Relaxed structures: CaPdAuAg

Films of CaPdAuAg with (100) faces were cut to different thicknesses. Each has the bulk's composition, and bare surfaces. The in-plane lattice was held at the bulk's, and all atoms relaxed.

CaPdAuAg (I-4m2), relaxed in PBEsol:
{"group": "I-4m2", "cell": {"a": 4.169, "c": 8.324}, "sites": [["Ag", "2b", 0, 0, 0.5], ["Au", "2c", 0, 0.5, 0.25], ["Ca", "2a", 0, 0, 0], ["Pd", "2d", 0, 0.5, 0.75]]}

The (100) surface of CaPdAuAg (I-4m2), 4.2 Å film, relaxed in r2SCAN:
8
Lattice="4.2347 0 0 0 8.3492 0 0 0 15.0845" pbc="T T F"
Ca 2.117 4.325 6.18
Au 0 1.858 6.504
Ag 2.117 8.249 6.511
Pd 0 6.441 6.943
Pd 2.117 2.267 8.141
Ag 0 4.075 8.574
Au 2.117 6.032 8.581
Ca 0 0.15 8.904

The (100) surface of CaPdAuAg (I-4m2), 4.2 Å film, relaxed in PBEsol:
8
Lattice="4.169 0 0 0 8.3242 0 0 0 15.0845" pbc="T T F"
Ca 2.085 4.318 6.181
Au 0 1.821 6.516
Ag 2.085 8.228 6.553
Pd 0 6.444 6.951
Pd 2.085 2.282 8.133
Ag 0 4.066 8.531
Au 2.085 5.983 8.569
Ca 0 0.156 8.903

The (100) surface of CaPdAuAg (I-4m2), 6.3 Å film, relaxed in r2SCAN:
12
Lattice="4.2347 0 0 0 8.3492 0 0 0 17.1689" pbc="T T F"
Ca 2.117 4.226 6.218
Ag 2.117 8.297 6.359
Au 0 2.077 6.59
Pd 0 6.315 6.773
Ca 0 0.026 8.584
Pd 2.117 2.147 8.584
Ag 0 4.129 8.584
Au 2.117 6.139 8.584
Pd 0 6.315 10.396
Au 0 2.077 10.578
Ag 2.117 8.297 10.81
Ca 2.117 4.226 10.951

The (100) surface of CaPdAuAg (I-4m2), 6.3 Å film, relaxed in PBEsol:
12
Lattice="4.169 0 0 0 8.3242 0 0 0 17.1689" pbc="T T F"
Ca 2.085 4.216 6.253
Ag 2.085 8.288 6.387
Au 0 2.039 6.662
Pd 0 6.301 6.766
Pd 2.085 2.17 8.584
Ag 0 4.139 8.584
Au 2.085 6.119 8.584
Ca 0 8.315 8.584
Pd 0 6.301 10.403
Au 0 2.039 10.507
Ag 2.085 8.288 10.782
Ca 2.085 4.216 10.916

The (100) surface of CaPdAuAg (I-4m2), 8.3 Å film, relaxed in r2SCAN:
16
Lattice="4.2347 0 0 0 8.3492 0 0 0 19.2534" pbc="T T F"
Ca 2.117 4.231 6.238
Ag 2.117 8.314 6.338
Au 0 2.016 6.597
Pd 0 6.329 6.757
Pd 2.117 2.117 8.529
Ag 0 4.15 8.502
Ca 0 0.003 8.621
Au 2.117 6.238 8.591
Ca 2.117 4.178 10.633
Au 0 2.063 10.662
Pd 0 6.292 10.724
Ag 2.117 8.324 10.752
Pd 2.117 2.154 12.496
Au 2.117 6.19 12.657
Ag 0 4.139 12.915
Ca 0 0.056 13.015

The (100) surface of CaPdAuAg (I-4m2), 8.3 Å film, relaxed in PBEsol:
16
Lattice="4.169 0 0 0 8.3242 0 0 0 19.2534" pbc="T T F"
Ca 2.085 4.232 6.279
Ag 2.085 8.29 6.397
Au 0 1.992 6.664
Pd 0 6.321 6.787
Pd 2.085 2.113 8.544
Ag 0 4.146 8.505
Au 2.085 6.213 8.619
Ca 0 8.315 8.643
Au 0 2.051 10.635
Ca 2.085 4.153 10.611
Pd 0 6.275 10.709
Ag 2.085 8.308 10.748
Pd 2.085 2.159 12.467
Au 2.085 6.154 12.589
Ag 0 4.128 12.856
Ca 0 0.07 12.974
